Relaxed structures: BiSb3Se3Te3

In BiSb3Se3Te3, every Bi atom was replaced by Sc or In. Each began in the structure of BiSb3Se3Te3, and the atoms and the lattice relaxed within its symmetry.

BiSb3Se3Te3 (R3m), relaxed in PBE+D3(BJ) (VASP):
{"group": "R3m", "cell": {"a": 4.176, "c": 57.939}, "sites": [["Bi", "3a", 0, 0, 0.7981], ["Sb", "3a", 0, 0, 0.2029], ["Sb", "3a", 0, 0, 0.3022], ["Sb", "3a", 0, 0, 0.697], ["Se", "3a", 0, 0, 0.3895], ["Se", "3a", 0, 0, 0.6097], ["Se", "3a", 0, 0, 0.9996], ["Te", "3a", 0, 0, 0.0996], ["Te", "3a", 0, 0, 0.5016], ["Te", "3a", 0, 0, 0.8998]]}

ScSb3Se3Te3 (R3m), relaxed in PBE+D3(BJ) (VASP):
{"group": "R3m", "cell": {"a": 4.097, "c": 57.8}, "sites": [["Sb", "3a", 0, 0, 0.3015], ["Sb", "3a", 0, 0, 0.6979], ["Sb", "3a", 0, 0, 0.7991], ["Sc", "3a", 0, 0, 0.2008], ["Se", "3a", 0, 0, 0.0007], ["Se", "3a", 0, 0, 0.3915], ["Se", "3a", 0, 0, 0.6089], ["Te", "3a", 0, 0, 0.1022], ["Te", "3a", 0, 0, 0.5027], ["Te", "3a", 0, 0, 0.8947]]}

InSb3Se3Te3 (R3m), relaxed in PBE+D3(BJ) (VASP):
{"group": "R3m", "cell": {"a": 4.157, "c": 56.962}, "sites": [["In", "3a", 0, 0, 0.798], ["Sb", "3a", 0, 0, 0.2011], ["Sb", "3a", 0, 0, 0.3019], ["Sb", "3a", 0, 0, 0.6983], ["Se", "3a", 0, 0, 0.3912], ["Se", "3a", 0, 0, 0.6085], ["Se", "3a", 0, 0, 0.9995], ["Te", "3a", 0, 0, 0.1038], ["Te", "3a", 0, 0, 0.4987], ["Te", "3a", 0, 0, 0.8987]]}

InSb3Se3Te3 (Cm), held on the lattice of BiSb3Se3Te3, relaxed in PBE+D3(BJ) (VASP):
{"group": "Cm", "cell": {"a": 7.226, "b": 4.177, "c": 19.472, "beta": 97.17}, "sites": [["In", "2a", 0.2986, 0.5, 0.3957], ["Sb", "2a", 0.1978, 0.5, 0.0932], ["Sb", "2a", 0.2011, 0, 0.603], ["Sb", "2a", 0.302, 0, 0.9062], ["Se", "2a", 0.1089, 0.5, 0.8274], ["Se", "2a", 0.3903, 0, 0.1703], ["Se", "2a", 0.4993, 0.5, 0.998], ["Te", "2a", 0.105, 0, 0.3148], ["Te", "2a", 0.3981, 0.5, 0.6942], ["Te", "2a", 0.499, 0, 0.4973]]}
